Hf5In11 (P4mm)

Hf5In11 was built from Ti5Al11 (P4mm) by replacing Al by In, then replacing Ti by Hf.

Method
We optimised the atoms and lattice with plane-wave r2SCAN in VASP, keeping the symmetry. For comparison we relaxed it with PBEsol (VASP) and the machine-learned potential MACE-MPA-0.

Computing times, on virtual CPUs of a shared Intel Xeon server
Method | k-points | One run
r2SCAN (VASP) | 8×8×2 | not given
r2SCAN (GPAW) | 8×8×2 | 13 min on 8 CPUs
PBEsol (VASP) | 8×8×2 | not given
mBEEF (VASP) | 8×8×2 | not given
MACE-MPA-0 | n/a | under 1 s on 1 CPU
One run is the wall time to compute the 16-atom cell from scratch, at fixed geometry with those k-points, plus any analysis of its bands, orbitals and charges, which differs between methods.

The density of states is a broadened average over interpolated bands, and can be 20% or more from the value at the Fermi level itself.

Structure
Tetragonal, P4mm (No. 99), with a = 4.334 Å, c = 18.593 Å
In 1a (0, 0, 0.7364), 1b (1/2, 1/2, 0.2454), 1b (1/2, 1/2, 0.9939), 2c (0, 1/2, 0.1200), 2c (0, 1/2, 0.3711), 2c (0, 1/2, 0.6103), 2c (0, 1/2, 0.8659)
Hf 1a (0, 0, 0.9998), 1a (0, 0, 0.2429), 1a (0, 0, 0.4848), 1b (1/2, 1/2, 0.4959), 1b (1/2, 1/2, 0.7350)

Stability
At 0 K, MACE-MPA-0 finds no imaginary vibration in a supercell of 64 atoms.

Properties
Formation energy (eV/atom): r2SCAN gives −0.179, PBEsol gives −0.162, MACE-MPA-0 gives −0.078
Volume per atom (Å³): r2SCAN gives 21.83, PBEsol gives 21.35, MACE-MPA-0 gives 22.13
Bulk modulus (GPa): MACE-MPA-0 gives 84
Density of states within 0.4 eV of E_F (states/eV per atom): r2SCAN gives 0.37, PBEsol gives 0.41

It has no band gap in r2SCAN.